Computed properties of Ag3AuAl2 (Amm2)

Ag3AuAl2 was derived from Au2Al (I4/mmm) by replacing 75% of the Au by Ag in an ordered pattern.

Method
VASP relaxed the cell in PBEsol, with PBE PAW potentials (Al, Ag, Au), a 450 eV cutoff, Gaussian smearing of 0.1 eV. A copy was also relaxed with the machine-learned potential MACE-MPA-0 and r2SCAN (GPAW).

Computing times, on virtual CPUs of a shared Intel Xeon server
Method | k-points | One run
PBEsol (VASP) | 8×9×9 | not given
r2SCAN (GPAW) | 8×9×9 | 2.7 min on 8 CPUs
MACE-MPA-0 | n/a | under 1 s on 1 CPU
One run is the wall time to compute the 6-atom cell from scratch, at fixed geometry with those k-points, plus any analysis of its bands, orbitals and charges, which differs between methods.

The density of states is a broadened average over interpolated bands, and can be 20% or more from the value at the Fermi level itself.

Structure
The crystal is orthorhombic (Amm2). Its primitive cell in POSCAR format:
Ag3AuAl2
1.0
-3.2684 3.2684 0
-3.265 -3.265 0
1.6325 1.6325 4.4969
Al Ag Au
2 3 1
Direct
0 0.0017 0.0034
0.5 0.504 0.008
0 0.3372 0.6744
0.5 0.8443 0.6885
0.5 0.1611 0.3222
0 0.6518 0.3035

Properties
Method | Formation energy (eV/atom) | Volume per atom (Å³) | Density of states within 0.4 eV of E_F (states/eV per atom)
PBEsol | −0.187 | 16.00 | 0.24
MACE-MPA-0 | −0.150 | 16.81 | n/a
r2SCAN | −0.126 | 16.41 | 0.23

It has no band gap in PBEsol. GAM in the program VASP has no result, as it relaxes the crystal to another structure.

Stability
At 0 K, MACE-MPA-0 finds a vibration that is very soft or unstable. Its PBEsol energy of mixing from Au2Al and Ag2Al in the I4/mmm structure is −16 meV/atom.